Relaxed structures: Pb2TiSnO6

Biaxial strain was applied to Pb2TiSnO6 in the (001) plane. Positive strain is tensile. Indices refer to the conventional cell of the ordered crystal (Pmm2). On the tetragonal axes of the simpler crystal in which Ti and Sn aren't told apart, (001) is of the type {001}. The atoms and the rest of the lattice relaxed, so that the only stress is the imposed one.

Pb2TiSnO6 (Pmm2), -1.5% biaxial strain in the (001) plane, relaxed in PBEsol (VASP):
{"group": "Pmm2", "cell": {"a": 3.938, "b": 7.816, "c": 4.253}, "sites": [["O", "1a", 0, 0, 0.5036], ["O", "1b", 0, 0.5, 0.517], ["O", "1c", 0.5, 0, 0.0012], ["O", "1d", 0.5, 0.5, 0.9635], ["O", "2h", 0.5, 0.2414, 0.5083], ["Pb", "2g", 0, 0.244, 0.8826], ["Sn", "1d", 0.5, 0.5, 0.4356], ["Ti", "1c", 0.5, 0, 0.4169]]}

Pb2TiSnO6 (Pmm2), -0.75% biaxial strain in the (001) plane, relaxed in PBEsol (VASP):
{"group": "Pmm2", "cell": {"a": 3.968, "b": 7.876, "c": 4.191}, "sites": [["O", "1a", 0, 0, 0.5025], ["O", "1b", 0, 0.5, 0.5125], ["O", "1c", 0.5, 0, 0.9976], ["O", "1d", 0.5, 0.5, 0.9631], ["O", "2h", 0.5, 0.2411, 0.5056], ["Pb", "2g", 0, 0.2434, 0.885], ["Sn", "1d", 0.5, 0.5, 0.4423], ["Ti", "1c", 0.5, 0, 0.4204]]}

Pb2TiSnO6 (Pmm2), +0.75% biaxial strain in the (001) plane, relaxed in PBEsol (VASP):
{"group": "Pmm2", "cell": {"a": 4.028, "b": 7.995, "c": 4.109}, "sites": [["O", "1a", 0, 0, 0.5014], ["O", "1b", 0, 0.5, 0.5079], ["O", "1c", 0.5, 0, 0.994], ["O", "1d", 0.5, 0.5, 0.9637], ["O", "2h", 0.5, 0.2407, 0.503], ["Pb", "2g", 0, 0.2426, 0.885], ["Sn", "1d", 0.5, 0.5, 0.4506], ["Ti", "1c", 0.5, 0, 0.426]]}

Pb2TiSnO6 (Pmm2), +1.5% biaxial strain in the (001) plane, relaxed in PBEsol (VASP):
{"group": "Pmm2", "cell": {"a": 4.058, "b": 8.054, "c": 4.079}, "sites": [["O", "1a", 0, 0, 0.5012], ["O", "1b", 0, 0.5, 0.5069], ["O", "1c", 0.5, 0, 0.9931], ["O", "1d", 0.5, 0.5, 0.9644], ["O", "2h", 0.5, 0.2405, 0.5025], ["Pb", "2g", 0, 0.2423, 0.8837], ["Sn", "1d", 0.5, 0.5, 0.4533], ["Ti", "1c", 0.5, 0, 0.4283]]}

Pb2TiSnO6 (Pmm2), +1.5% biaxial strain in the (001) plane, other dimensions held, relaxed in PBEsol (VASP):
{"group": "Pmm2", "cell": {"a": 4.058, "b": 8.054, "c": 4.145}, "sites": [["O", "1a", 0, 0, 0.504], ["O", "1b", 0, 0.5, 0.5099], ["O", "1c", 0.5, 0, 0.9995], ["O", "1d", 0.5, 0.5, 0.9647], ["O", "2h", 0.5, 0.2407, 0.5052], ["Pb", "2g", 0, 0.2429, 0.8779], ["Sn", "1d", 0.5, 0.5, 0.4501], ["Ti", "1c", 0.5, 0, 0.4253]]}
